Hexagonal YZrPt4Al2 from first principles

YZrPt4Al2 was modelled from YScPt4Al2 (P-6m2) by replacing Sc by Zr.

How was it computed?
Our DFT code relaxed the cell in r2SCAN, with our DFT code's soft PAW datasets, plane waves to 500 eV, Gaussian smearing of 0.1 eV. A copy was also relaxed with PBEsol (our DFT code).

Computing times, on virtual CPUs of a shared AMD EPYC server
Method | k-points | One run
r2SCAN (our DFT code) | 10×10×4 | 62 s on 1 CPU
PBEsol (our DFT code) | 10×10×4 | 37 s on 1 CPU
v2-sregTM (VASP) | 10×10×4 | not given
SCAN (GPAW) | 10×10×4 | not given
HSE06 (our DFT code) | 8×8×3 | 50 s on 4 CPUs
One run is the wall time to compute the 8-atom cell from scratch, at fixed geometry with those k-points, plus any analysis of its bands, orbitals and charges, which differs between methods.

The resistivity is only the part that phonons cause in a perfect, ordered crystal, by the Boltzmann equation with harmonic phonons and no thermal expansion. In tests, half of 74 compounds measured 1.1 to 2 times r2SCAN's value, or 1.2 to 2.1 times PBEsol's, in part from their defects. A quarter measured more, carbides often several times as much, and a few about a third less than was computed. Spin-orbit coupling is left out, and can matter with Pt: in tests with Ta, W, Re, Ir and Pt, leaving it out put the resistivity 4 to 36% low. The mean over directions is the inverse of the mean conductivity, and is near a polycrystal's value.

Where are the atoms?
{"space_group": "P-6m2 (No. 187)", "abc_angstrom": [4.287, 4.287, 9.005], "angles": [90, 90, 120], "sites": [["Al", "2h", 0.3333, 0.6667, 0.2544], ["Zr", "1b", 0, 0, 0.5], ["Y", "1e", 0.6667, 0.3333, 0], ["Pt", "2i", 0.6667, 0.3333, 0.3446], ["Pt", "2g", 0, 0, 0.1762]]}

What is known of its stability?
At 0 K, r2SCAN finds no imaginary vibration in a supercell of 256 atoms.

What does the calculation predict?
Method | Formation energy (eV/atom) | Volume per atom (Å³) | Resistivity from phonons at 300 K (mean over directions), in μΩ cm | Bulk modulus (GPa)
r2SCAN | −1.246 | 17.91 | 22.5 | n/a
PBEsol | −1.147 | 17.59 | 23.9 | 163

It has no band gap in r2SCAN. It has none in HSE06 either.